Relaxed structures: CuGaSSe

The amount of Cd in strained CuGaSSe was varied, by putting it in place of one Cu atom in cells of 32 and 16 atoms. In each cell the atoms and the lattice normal to the strained plane relaxed.

Cd substituting for Cu in CuGaSSe (Cc), under +0.75% of biaxial strain in the (001) plane ({001} on the underlying tetragonal axes), 12.5% Cd, relaxed in PBE:
32
Lattice="-5.5643 5.5624 -0.0044 -2.7498 -8.3193 5.5692 2.8069 8.3679 5.566" pbc="T T T"
S -1.47 -0.075 1.265
Se -4.213 2.795 1.379
Ga -2.741 4.26 2.732
Ga -2.771 -1.323 2.805
Cu -5.51 1.253 2.775
Cd 0.044 1.326 2.777
Se -1.333 -2.794 4.161
S -4.116 0.054 4.161
S 1.413 5.604 4.163
Se -1.381 8.302 4.15
Se -1.446 2.863 4.324
S -4.033 5.51 4.312
Cu -2.952 -4.077 5.488
Ga -5.404 -1.385 5.508
Ga 0.045 9.794 5.496
Cu -2.87 12.518 5.516
Cu -2.941 1.386 5.617
Ga -5.49 4.171 5.63
Ga 0.159 4.251 5.633
Cu -2.867 7.023 5.616
Se -6.847 0.177 6.804
S -4.088 -2.724 6.945
Se -1.399 0.046 6.985
S -4.113 2.82 6.993
Se -1.389 5.607 6.991
S -4.097 8.393 6.986
Cu -2.719 -1.507 8.339
Ga -5.488 1.527 8.379
Ga 0.06 1.507 8.351
Cu -2.722 4.06 8.354
S -1.329 2.844 9.728
Se -4.109 5.569 9.729

Cd substituting for Cu in CuGaSSe (Cc), under +0.75% of biaxial strain in the (001) plane ({001} on the underlying tetragonal axes), 25% Cd, relaxed in PBE:
16
Lattice="2.8073 -2.7619 5.7128 -2.757 2.8005 5.7069 -5.5605 -5.5624 0.0078" pbc="T T T"
Cd -5.524 -4.235 2.861
Ga -2.757 -1.298 2.895
Se -1.378 -2.831 4.247
S -4.051 -5.618 4.416
Se -7.007 -2.714 4.432
Cu -2.921 -4.069 5.693
Ga 0.007 -1.38 5.709
Ga -5.346 -1.347 5.721
Cu -2.904 1.345 5.713
Se -1.296 -5.395 7.029
S 1.35 -2.848 7.043
S -4.066 -2.738 7.159
Se -1.428 0.026 7.155
Ga -5.493 -4.069 8.529
Cu -2.709 -1.516 8.562
S -1.314 -2.703 9.964
